Relaxed structures: Sn3Si3N8

One point defect at a time was put into Sn3Si3N8: N vacancy (next to 3 Sn); N vacancy (next to 2 Si); N vacancy (next to 1 Si). The perfect cell has 28 atoms. Its lattice was held, and the atoms relaxed.

A neutral N vacancy (next to 3 Sn) in Sn3Si3N8 (P-6), 28-atom cell, spin-polarized, relaxed in r2SCAN (VASP) (doubtful: the cell's symmetry or starting geometry may have kept it from a lower structure):
{"group": "P-6", "cell": {"a": 8.218, "c": 6.288}, "sites": [["N", "1c", "1/3", "2/3", 0], ["N", "2i", "2/3", "1/3", 0.2508], ["N", "3j", 0.3701, 0.3158, 0], ["N", "3k", 0.3707, 0.3206, 0.5], ["N", "6l", 0.294, 0.0085, 0.2536], ["Si", "6l", 0.4258, 0.2502, 0.2516], ["Sn", "3j", 0.1581, 0.3823, 0], ["Sn", "3k", 0.1674, 0.4088, 0.5]]}

A neutral N vacancy (next to 3 Sn) in Sn3Si3N8 (P-6), 28-atom cell, spin-polarized, relaxed in PBEsol (Quantum ESPRESSO) (doubtful: the cell's symmetry or starting geometry may have kept it from a lower structure):
{"group": "P-6", "cell": {"a": 8.202, "c": 6.291}, "sites": [["N", "1c", "1/3", "2/3", 0], ["N", "2i", "2/3", "1/3", 0.2513], ["N", "3j", 0.3724, 0.324, 0], ["N", "3k", 0.3738, 0.3312, 0.5], ["N", "6l", 0.2893, 0.0132, 0.2539], ["Si", "6l", 0.4259, 0.2562, 0.2516], ["Sn", "3j", 0.1528, 0.3821, 0], ["Sn", "3k", 0.1604, 0.411, 0.5]]}

A neutral N vacancy (next to 2 Si) in Sn3Si3N8 (P-6), 28-atom cell, spin-polarized, relaxed in r2SCAN (VASP) (doubtful: the cell's symmetry or starting geometry may have kept it from a lower structure):
27
Lattice="0 0 -6.2875 8.2177 0 0 4.1088 -7.1167 0" pbc="T T T"
N 11.096 -5.087 -6.269
Si 8.533 -2.977 -6.176
N 9.46 -6.714 -4.716
N 5.907 -4.873 -4.716
Sn 3.891 -4.345 -4.716
N 9.359 -2.565 -4.716
N 4.175 -2.357 -4.716
Sn 6.021 -1.557 -4.716
Sn 2.614 -1.071 -4.716
Si 8.533 -2.977 -3.255
N 11.096 -5.087 -3.163
N 6.529 -7.083 -3.062
Si 9.566 -5.856 -3.133
Si 6.609 -5.37 -3.119
N 8.253 -4.695 -3.122
N 7.082 -2.071 -3.093
N 9.533 -6.732 -1.572
N 5.883 -4.815 -1.572
Sn 3.866 -4.423 -1.572
N 3.918 -2.409 -1.572
Sn 5.798 -1.665 -1.572
Sn 2.087 -1.403 -1.572
N 6.529 -7.083 -0.082
N 7.082 -2.071 -0.051
Si 9.566 -5.856 -0.011
Si 6.609 -5.37 -0.024
N 8.253 -4.695 -0.022

A neutral N vacancy (next to 2 Si) in Sn3Si3N8 (P-6), 28-atom cell, spin-polarized, relaxed in PBEsol (Quantum ESPRESSO) (doubtful: the cell's symmetry or starting geometry may have kept it from a lower structure):
27
Lattice="0 0 -6.2908 8.2016 0 0 4.1008 -7.1028 0" pbc="T T T"
N 11.074 -5.11 -6.27
Si 8.545 -2.969 -6.185
N 9.413 -6.724 -4.718
N 5.89 -4.833 -4.718
Sn 3.862 -4.333 -4.718
N 9.377 -2.565 -4.718
N 4.172 -2.35 -4.718
Sn 6.026 -1.571 -4.718
Sn 2.628 -1.045 -4.718
Si 8.545 -2.969 -3.251
N 11.074 -5.11 -3.166
N 6.497 -7.055 -3.06
Si 9.532 -5.869 -3.133
Si 6.586 -5.337 -3.122
N 8.238 -4.685 -3.121
N 7.097 -2.044 -3.09
N 9.496 -6.744 -1.573
N 5.865 -4.771 -1.573
Sn 3.839 -4.423 -1.573
N 3.901 -2.409 -1.573
Sn 5.793 -1.691 -1.573
Sn 2.083 -1.392 -1.573
N 6.497 -7.055 -0.085
N 7.097 -2.044 -0.055
Si 9.532 -5.869 -0.013
Si 6.586 -5.337 -0.023
N 8.238 -4.685 -0.024

A neutral N vacancy (next to 1 Si) in Sn3Si3N8 (P-6), 28-atom cell, spin-polarized, relaxed in r2SCAN (VASP) (doubtful: the cell's symmetry or starting geometry may have kept it from a lower structure):
27
Lattice="0 0 -6.2875 8.2177 0 0 4.1088 -7.1167 0" pbc="T T T"
Sn 2.535 -1.004 -4.87
N 9.479 -6.793 -4.725
N 5.843 -4.858 -4.733
Sn 3.793 -4.356 -4.707
N 9.329 -2.612 -4.723
N 4.076 -2.376 -4.66
Sn 5.945 -1.679 -4.716
N 6.503 -7.053 -3.144
Si 9.537 -5.905 -3.144
Si 6.597 -5.352 -3.144
N 11.082 -5.17 -3.144
N 8.237 -4.743 -3.144
Si 8.567 -3.014 -3.144
N 7.109 -2.095 -3.144
N 9.479 -6.793 -1.562
N 5.843 -4.858 -1.555
Sn 3.793 -4.356 -1.581
N 9.329 -2.612 -1.564
N 4.076 -2.376 -1.627
Sn 5.945 -1.679 -1.572
Sn 2.535 -1.004 -1.418
Si 9.564 -5.936 0
N 11.092 -5.156 0
N 8.298 -4.773 0
Si 6.607 -4.535 0
Si 8.686 -3.079 0
N 6.911 -2.688 0

A neutral N vacancy (next to 1 Si) in Sn3Si3N8 (P-6), 28-atom cell, spin-polarized, relaxed in PBEsol (Quantum ESPRESSO) (doubtful: the cell's symmetry or starting geometry may have kept it from a lower structure):
27
Lattice="0 0 -6.2908 8.2016 0 0 4.1008 -7.1028 0" pbc="T T T"
Sn 2.562 -0.985 -4.875
N 9.414 -6.792 -4.722
N 5.814 -4.851 -4.737
Sn 3.762 -4.351 -4.709
N 9.344 -2.6 -4.728
N 4.075 -2.374 -4.652
Sn 5.947 -1.677 -4.721
N 6.475 -7.031 -3.145
Si 9.491 -5.903 -3.145
Si 6.567 -5.322 -3.145
N 11.055 -5.194 -3.145
N 8.211 -4.716 -3.145
Si 8.574 -2.992 -3.145
N 7.126 -2.048 -3.145
N 9.414 -6.792 -1.568
N 5.814 -4.851 -1.554
Sn 3.762 -4.351 -1.581
N 9.344 -2.6 -1.563
N 4.075 -2.374 -1.639
Sn 5.947 -1.677 -1.569
Sn 2.562 -0.985 -1.416
Si 9.529 -5.948 0
N 11.075 -5.191 0
N 8.28 -4.766 0
Si 6.584 -4.52 0
Si 8.693 -3.073 0
N 6.916 -2.683 0
